Relaxed structures: GaAlN2

Shear strain was applied to GaAlN2 between [100] and [001]. The strain is the decrease of the right angle between them, in hundredths of a radian. Indices refer to the conventional cell of the ordered crystal (P-4m2). On the cubic axes of the simpler crystal in which Al and Ga aren't told apart, [001] is of the type <100> and [100] is of the type <110>. Only the atoms relaxed in the strained cells.

GaAlN2 (P-4m2), relaxed in r2SCAN-L (VASP):
{"group": "P-4m2", "cell": {"a": 3.141, "c": 4.429}, "sites": [["Al", "1c", 0.5, 0.5, 0.5], ["Ga", "1a", 0, 0, 0], ["N", "2g", 0, 0.5, 0.2625]]}

GaAlN2 (P-4m2), +1.12% shear strain between [100] and [001], relaxed in r2SCAN-L (VASP):
{"group": "Pm", "cell": {"a": 3.141, "b": 3.141, "c": 4.429, "beta": 90.64}, "sites": [["Al", "1b", 0.4993, 0.5, 0.5], ["Ga", "1a", 0.9985, 0, 0], ["N", "1a", 0.5007, 0, 0.2625], ["N", "1b", 0.0015, 0.5, 0.7376]]}

GaAlN2 (P-4m2), +2.25% shear strain between [100] and [001], relaxed in r2SCAN-L (VASP):
{"group": "Pm", "cell": {"a": 3.142, "b": 3.141, "c": 4.429, "beta": 91.29}, "sites": [["Al", "1b", 0.4988, 0.5, 0.5], ["Ga", "1a", 0.9967, 0, 0.9998], ["N", "1a", 0.5014, 0, 0.2625], ["N", "1b", 0.0032, 0.5, 0.7376]]}

GaAlN2 (P-4m2), +3.38% shear strain between [100] and [001], relaxed in r2SCAN-L (VASP):
{"group": "Pm", "cell": {"a": 3.142, "b": 3.141, "c": 4.429, "beta": 91.94}, "sites": [["Al", "1b", 0.4982, 0.5, 0.5], ["Ga", "1a", 0.9949, 0, 0.9997], ["N", "1a", 0.5021, 0, 0.2626], ["N", "1b", 0.0048, 0.5, 0.7377]]}
